Relaxed structures: Al2PAs

Films of Al2PAs with (11-20) faces were cut to different thicknesses. Each has the bulk's composition, and bare surfaces. Indices refer to the conventional cell of the ordered crystal (R3m). On the cubic axes of the simpler crystal in which P and As aren't told apart, (11-20) is of the type {110}. The in-plane lattice was held at the bulk's, and all atoms relaxed.

The (11-20) surface of Al2PAs (R3m), 5.9 Å film, relaxed in PBEsol (GPAW):
12
Lattice="6.8343 0 0 -2.2767 6.4417 0 0 0 16.9415" pbc="T T F"
As 1.164 3.998 6.224
P 5.693 0.816 6.358
Al -0.984 3.08 6.91
Al 1.344 6.329 6.863
Al 6.588 0.119 8.471
As 2.098 0.928 8.471
Al 2.107 3.402 8.471
P 4.398 4.145 8.471
Al -0.984 3.08 10.031
Al 1.344 6.329 10.078
P 5.693 0.816 10.583
As 1.164 3.998 10.718

The (11-20) surface of Al2PAs (R3m), 9.9 Å film, relaxed in PBEsol (GPAW):
20
Lattice="6.8343 0 0 -2.2767 6.4417 0 0 0 20.8829" pbc="T T F"
As 1.193 3.971 6.193
P 5.731 0.796 6.393
Al 1.417 6.263 6.934
Al -0.894 3.034 7.019
Al 6.678 0.058 8.429
Al 2.204 3.328 8.355
As 2.16 0.882 8.455
P 4.454 4.105 8.491
Al 3.373 0.086 10.441
P 5.629 0.856 10.441
Al 5.558 3.263 10.441
As 1.075 4.066 10.441
As 2.16 0.882 12.427
P 4.454 4.105 12.392
Al 6.678 0.058 12.454
Al 2.204 3.328 12.528
Al -0.894 3.034 13.864
Al 1.417 6.263 13.949
P 5.731 0.796 14.49
As 1.193 3.971 14.69

The (11-20) surface of Al2PAs (R3m), 13.8 Å film, relaxed in PBEsol (GPAW):
28
Lattice="6.8343 0 0 -2.2767 6.4417 0 0 0 24.8244" pbc="T T F"
As 1.212 3.956 6.17
P 5.754 0.782 6.406
Al 1.438 6.243 6.931
Al -0.866 3.022 7.029
Al 2.238 3.306 8.32
Al 6.708 0.036 8.434
As 2.188 0.864 8.457
P 4.482 4.084 8.513
Al 3.401 0.063 10.442
P 5.646 0.846 10.442
As 1.089 4.054 10.386
Al 5.588 3.245 10.472
Al 6.719 0.033 12.412
As 2.203 0.847 12.412
Al 2.249 3.287 12.412
P 4.489 4.08 12.412
Al 3.401 0.063 14.382
P 5.646 0.846 14.383
Al 5.588 3.245 14.352
As 1.089 4.054 14.438
P 4.482 4.084 16.312
Al 6.708 0.036 16.39
As 2.188 0.864 16.367
Al 2.238 3.306 16.504
Al -0.866 3.022 17.795
Al 1.438 6.243 17.894
P 5.754 0.782 18.419
As 1.212 3.956 18.655

The (11-20) surface of Al2PAs (R3m), 17.7 Å film, relaxed in PBEsol (GPAW):
36
Lattice="6.8343 0 0 -2.2767 6.4417 0 0 0 28.7658" pbc="T T F"
As 1.223 3.948 6.159
P 5.769 0.773 6.413
Al 1.451 6.231 6.929
Al -0.849 3.015 7.034
Al 2.254 3.296 8.306
Al 6.722 0.027 8.441
As 2.202 0.855 8.455
P 4.497 4.074 8.519
Al 3.414 0.054 10.441
As 1.101 4.046 10.368
P 5.659 0.836 10.45
Al 5.601 3.236 10.483
Al 6.737 0.02 12.416
As 2.22 0.836 12.413
Al 2.268 3.274 12.382
P 4.507 4.066 12.43
Al 3.418 0.047 14.383
P 5.652 0.842 14.383
Al 5.604 3.235 14.383
As 1.089 4.052 14.383
Al 6.737 0.02 16.35
P 4.507 4.066 16.335
As 2.22 0.836 16.353
Al 2.268 3.274 16.384
Al 3.414 0.054 18.325
P 5.659 0.836 18.316
Al 5.601 3.236 18.283
As 1.101 4.046 18.398
P 4.497 4.074 20.246
Al 6.722 0.027 20.325
As 2.202 0.855 20.311
Al 2.254 3.296 20.46
Al -0.849 3.015 21.732
Al 1.451 6.231 21.837
P 5.769 0.773 22.352
As 1.223 3.948 22.607
